Relaxed structures: Ti2VSi2Ge

In Ti2VSi2Ge, every Ti atom was replaced by Ta or W. Each began in the structure of Ti2VSi2Ge, and the atoms and the lattice relaxed within its symmetry.

Ti2VSi2Ge (Cmmm), relaxed in optPBE-vdW (VASP):
{"group": "Cmmm", "cell": {"a": 3.568, "b": 4.411, "c": 11.263}, "sites": [["Ge", "2a", 0, 0, 0], ["Si", "4k", 0, 0, 0.3433], ["Ti", "4l", 0, 0.5, 0.1772], ["V", "2c", 0, 0.5, 0.5]]}

Ti2VSi2Ge (Cmmm), relaxed in r2SCAN+D3(BJ) (our DFT code):
{"group": "Cmmm", "cell": {"a": 3.528, "b": 4.265, "c": 11.16}, "sites": [["Ge", "2a", 0, 0, 0], ["Si", "4k", 0, 0, 0.3436], ["Ti", "4l", 0, 0.5, 0.1773], ["V", "2c", 0, 0.5, 0.5]]}

Ta2VSi2Ge (Cmmm), unstable to distortion according to a learned potential, relaxed in optPBE-vdW (VASP):
{"group": "Cmmm", "cell": {"a": 3.519, "b": 4.689, "c": 11.341}, "sites": [["Ge", "2a", 0, 0, 0], ["Si", "4k", 0, 0, 0.3488], ["Ta", "4l", 0, 0.5, 0.1797], ["V", "2c", 0, 0.5, 0.5]]}

Ta2VSi2Ge (Cmmm), unstable to distortion according to a learned potential, relaxed in r2SCAN+D3(BJ) (our DFT code):
{"group": "Cmmm", "cell": {"a": 3.49, "b": 4.567, "c": 11.165}, "sites": [["Ge", "2a", 0, 0, 0], ["Si", "4k", 0, 0, 0.3491], ["Ta", "4l", 0, 0.5, 0.1796], ["V", "2c", 0, 0.5, 0.5]]}

W2VSi2Ge (Cmmm), unstable to distortion according to a learned potential, relaxed in optPBE-vdW (VASP):
{"group": "Cmmm", "cell": {"a": 3.284, "b": 4.551, "c": 11.855}, "sites": [["Ge", "2a", 0, 0, 0], ["Si", "4k", 0, 0, 0.3451], ["V", "2c", 0, 0.5, 0.5], ["W", "4l", 0, 0.5, 0.1793]]}

W2VSi2Ge (Cmmm), unstable to distortion according to a learned potential, relaxed in r2SCAN+D3(BJ) (our DFT code):
{"group": "Cmmm", "cell": {"a": 3.269, "b": 4.437, "c": 11.608}, "sites": [["Ge", "2a", 0, 0, 0], ["Si", "4k", 0, 0, 0.3449], ["V", "2c", 0, 0.5, 0.5], ["W", "4l", 0, 0.5, 0.1786]]}

W2VSi2Ge (Cmmm), held on the lattice of Ti2VSi2Ge, relaxed in optPBE-vdW (VASP):
{"group": "Cmmm", "cell": {"a": 3.568, "b": 4.411, "c": 11.264}, "sites": [["Ge", "2a", 0, 0, 0], ["Si", "4k", 0, 0, 0.3452], ["V", "2c", 0, 0.5, 0.5], ["W", "4l", 0, 0.5, 0.1816]]}

W2VSi2Ge (Cmmm), held on the lattice of Ti2VSi2Ge, relaxed in r2SCAN+D3(BJ) (our DFT code):
{"group": "Cmmm", "cell": {"a": 3.528, "b": 4.265, "c": 11.161}, "sites": [["Ge", "2a", 0, 0, 0], ["Si", "4k", 0, 0, 0.3453], ["V", "2c", 0, 0.5, 0.5], ["W", "4l", 0, 0.5, 0.181]]}
